Relaxed structures: Si

Biaxial strain was applied to pure Si in the (0001) plane. Positive strain is tensile. The atoms and the rest of the lattice relaxed, so that the only stress is the imposed one.

Si (P63/mmc), +1.5% biaxial strain in the (0001) plane, relaxed in PBEsol (Quantum ESPRESSO):
{"group": "P6_3/mmc", "cell": {"a": 3.881, "c": 6.29}, "sites": [["Si", "4f", "1/3", "2/3", 0.0617]]}

Si (P63/mmc), +3% biaxial strain in the (0001) plane, relaxed in PBEsol (Quantum ESPRESSO):
{"group": "P6_3/mmc", "cell": {"a": 3.939, "c": 6.262}, "sites": [["Si", "4f", "1/3", "2/3", 0.0605]]}

Si (P63/mmc), +4.5% biaxial strain in the (0001) plane, relaxed in PBEsol (Quantum ESPRESSO):
{"group": "P6_3/mmc", "cell": {"a": 3.996, "c": 6.237}, "sites": [["Si", "4f", "1/3", "2/3", 0.0594]]}

Si (P63/mmc), +4.5% biaxial strain in the (0001) plane, other dimensions held, relaxed in PBEsol (Quantum ESPRESSO):
{"group": "P6_3/mmc", "cell": {"a": 3.996, "c": 6.323}, "sites": [["Si", "4f", "1/3", "2/3", 0.0604]]}
